Relaxed structures: PbSiSb2

Hydrostatic pressure was applied to PbSiSb2. The atoms and the lattice relaxed at each pressure.

PbSiSb2 (R3m), at 1 GPa, relaxed in rev-vdW-DF2 (VASP):
{"group": "R3m", "cell": {"a": 3.751, "c": 29.384}, "sites": [["Pb", "3a", 0, 0, 0.52], ["Sb", "3a", 0, 0, 0.0953], ["Sb", "3a", 0, 0, 0.6277], ["Si", "3a", 0, 0, 0.007]]}

PbSiSb2 (R3m), at 2 GPa, relaxed in rev-vdW-DF2 (VASP):
{"group": "R3m", "cell": {"a": 3.716, "c": 29.267}, "sites": [["Pb", "3a", 0, 0, 0.5203], ["Sb", "3a", 0, 0, 0.0953], ["Sb", "3a", 0, 0, 0.6273], ["Si", "3a", 0, 0, 0.0071]]}

PbSiSb2 (R3m), at 4 GPa, relaxed in rev-vdW-DF2 (VASP):
{"group": "R3m", "cell": {"a": 3.649, "c": 29.107}, "sites": [["Pb", "3a", 0, 0, 0.5204], ["Sb", "3a", 0, 0, 0.0956], ["Sb", "3a", 0, 0, 0.6263], ["Si", "3a", 0, 0, 0.0076]]}
